Relaxed structures: AgGaTe2

In AgGaTe2, a fraction x of the Te atoms was replaced by Se. Every composition used one cell of 8 atoms with 4 of these sites, and the atoms and the lattice relaxed.

AgGaTe2 (P-4m2), relaxed in N12 (VASP):
{"group": "P-4m2", "cell": {"a": 4.329, "c": 6.463}, "sites": [["Ag", "1a", 0, 0, 0], ["Ga", "1c", 0.5, 0.5, 0.5], ["Te", "2g", 0, 0.5, 0.7394]]}

AgGaTe2 (P-4m2), relaxed in LDA (GPAW):
{"group": "P-4m2", "cell": {"a": 4.288, "c": 6.268}, "sites": [["Ag", "1a", 0, 0, 0], ["Ga", "1c", 0.5, 0.5, 0.5], ["Te", "2g", 0, 0.5, 0.7448]]}

AgGaTe2 (P-4m2), relaxed in LC-ωPBE (VASP):
{"group": "P-4m2", "cell": {"a": 4.236, "c": 6.507}, "sites": [["Ag", "1a", 0, 0, 0], ["Ga", "1c", 0.5, 0.5, 0.5], ["Te", "2g", 0, 0.5, 0.7328]]}

AgGaTe2 (P-4m2), relaxed in AM05 (SIESTA):
{"group": "P-4m2", "cell": {"a": 4.37, "c": 6.503}, "sites": [["Ag", "1a", 0, 0, 0], ["Ga", "1c", 0.5, 0.5, 0.5], ["Te", "2g", 0, 0.5, 0.7403]]}

Ag2Ga2Te3Se (Fmm2), relaxed in r2SCAN (VASP):
{"group": "Fmm2", "cell": {"a": 8.407, "b": 8.553, "c": 12.966}, "sites": [["Ag", "8c", 0, 0.2347, 0.7447], ["Ga", "8d", 0.2414, 0, 0.5037], ["Se", "4a", 0, 0, 0.6127], ["Te", "4a", 0, 0, 0.1237], ["Te", "8b", 0.25, 0.25, 0.3834]]}

Ag2Ga2Te3Se (Fmm2), relaxed in PBEsol (VASP):
{"group": "Fmm2", "cell": {"a": 8.412, "b": 8.549, "c": 12.651}, "sites": [["Ag", "8c", 0, 0.2358, 0.7446], ["Ga", "8d", 0.2409, 0, 0.5038], ["Se", "4a", 0, 0, 0.6161], ["Te", "4a", 0, 0, 0.1256], ["Te", "8b", 0.25, 0.25, 0.3807]]}

Ag2Ga2Te3Se (Fmm2), relaxed in N12 (VASP):
{"group": "Fmm2", "cell": {"a": 8.409, "b": 8.548, "c": 12.818}, "sites": [["Ag", "8c", 0, 0.2372, 0.7449], ["Ga", "8d", 0.2405, 0, 0.5037], ["Se", "4a", 0, 0, 0.6142], ["Te", "4a", 0, 0, 0.1235], ["Te", "8b", 0.25, 0.25, 0.3825]]}

Ag2Ga2Te3Se (Fmm2), relaxed in AM05 (SIESTA):
{"group": "Fmm2", "cell": {"a": 8.499, "b": 8.636, "c": 12.88}, "sites": [["Ag", "8c", 0, 0.2348, 0.7448], ["Ga", "8d", 0.2423, 0, 0.5037], ["Se", "4a", 0, 0, 0.6143], ["Te", "4a", 0, 0, 0.1251], ["Te", "8b", 0.25, 0.25, 0.3819]]}

AgGaTeSe (I212121), relaxed in r2SCAN (VASP):
{"group": "I2_12_12_1", "cell": {"a": 5.832, "b": 5.862, "c": 12.915}, "sites": [["Ag", "4a", 0.2155, 0.5, 0.25], ["Ga", "4b", 0.25, 0.0159, 0], ["Se", "4c", 0, 0.25, 0.1095], ["Te", "4c", 0, 0.25, 0.6219]]}

AgGaTeSe (I212121), relaxed in PBEsol (VASP):
{"group": "I2_12_12_1", "cell": {"a": 5.844, "b": 5.866, "c": 12.583}, "sites": [["Ag", "4a", 0.218, 0.5, 0.25], ["Ga", "4b", 0.25, 0.0166, 0], ["Se", "4c", 0, 0.25, 0.113], ["Te", "4c", 0, 0.25, 0.624]]}

AgGaTeSe (I212121), relaxed in N12 (VASP):
{"group": "I2_12_12_1", "cell": {"a": 5.836, "b": 5.873, "c": 12.748}, "sites": [["Ag", "4a", 0.2217, 0.5, 0.75], ["Ga", "4b", 0.25, 0.0175, 0.5], ["Se", "4c", 0, 0.25, 0.6111], ["Te", "4c", 0, 0.25, 0.1218]]}

AgGaTeSe (I212121), relaxed in LDA (GPAW):
{"group": "I2_12_12_1", "cell": {"a": 5.804, "b": 5.821, "c": 12.362}, "sites": [["Ag", "4a", 0.2209, 0.5, 0.75], ["Ga", "4b", 0.25, 0.016, 0.5], ["Se", "4c", 0, 0.25, 0.6147], ["Te", "4c", 0, 0.25, 0.1246]]}

AgGaTeSe (I212121), relaxed in LC-ωPBE (VASP):
{"group": "I2_12_12_1", "cell": {"a": 5.721, "b": 5.757, "c": 12.835}, "sites": [["Ag", "4a", 0.2175, 0.5, 0.25], ["Ga", "4b", 0.25, 0.016, 0], ["Se", "4c", 0, 0.25, 0.1076], ["Te", "4c", 0, 0.25, 0.6192]]}

AgGaTeSe (I212121), relaxed in AM05 (SIESTA):
{"group": "I2_12_12_1", "cell": {"a": 5.913, "b": 5.925, "c": 12.807}, "sites": [["Ag", "4a", 0.2164, 0.5, 0.25], ["Ga", "4b", 0.25, 0.0144, 0], ["Se", "4c", 0, 0.25, 0.1114], ["Te", "4c", 0, 0.25, 0.6233]]}

Ag2Ga2TeSe3 (Fmm2), relaxed in r2SCAN (VASP):
{"group": "Fmm2", "cell": {"a": 7.993, "b": 8.192, "c": 12.789}, "sites": [["Ag", "8d", 0.229, 0, 0.7444], ["Ga", "8c", 0, 0.2431, 0.0035], ["Se", "4a", 0, 0, 0.8943], ["Se", "8b", 0.25, 0.25, 0.1152], ["Te", "4a", 0, 0, 0.3795]]}

Ag2Ga2TeSe3 (Fmm2), relaxed in N12 (VASP):
{"group": "Fmm2", "cell": {"a": 8.001, "b": 8.201, "c": 12.637}, "sites": [["Ag", "8d", 0.2335, 0, 0.7443], ["Ga", "8c", 0, 0.2422, 0.0035], ["Se", "4a", 0, 0, 0.8925], ["Se", "8b", 0.25, 0.25, 0.116], ["Te", "4a", 0, 0, 0.3799]]}

Ag2Ga2TeSe3 (Fmm2), relaxed in AM05 (SIESTA):
{"group": "Fmm2", "cell": {"a": 8.102, "b": 8.299, "c": 12.691}, "sites": [["Ag", "8d", 0.2304, 0, 0.7444], ["Ga", "8c", 0, 0.2437, 0.0034], ["Se", "4a", 0, 0, 0.892], ["Se", "8b", 0.25, 0.25, 0.117], ["Te", "4a", 0, 0, 0.3783]]}

AgGaSe2 (P-4m2), relaxed in N12 (VASP):
{"group": "P-4m2", "cell": {"a": 3.961, "c": 6.261}, "sites": [["Ag", "1a", 0, 0, 0], ["Ga", "1c", 0.5, 0.5, 0.5], ["Se", "2g", 0, 0.5, 0.7267]]}

AgGaSe2 (P-4m2), relaxed in LDA (GPAW):
{"group": "P-4m2", "cell": {"a": 3.943, "c": 6.084}, "sites": [["Ag", "1a", 0, 0, 0], ["Ga", "1c", 0.5, 0.5, 0.5], ["Se", "2g", 0, 0.5, 0.7335]]}

AgGaSe2 (P-4m2), relaxed in LC-ωPBE (VASP):
{"group": "P-4m2", "cell": {"a": 3.89, "c": 6.316}, "sites": [["Ag", "1a", 0, 0, 0], ["Ga", "1c", 0.5, 0.5, 0.5], ["Se", "2g", 0, 0.5, 0.7207]]}

AgGaSe2 (P-4m2), relaxed in AM05 (SIESTA):
{"group": "P-4m2", "cell": {"a": 4.014, "c": 6.291}, "sites": [["Ag", "1a", 0, 0, 0], ["Ga", "1c", 0.5, 0.5, 0.5], ["Se", "2g", 0, 0.5, 0.7288]]}
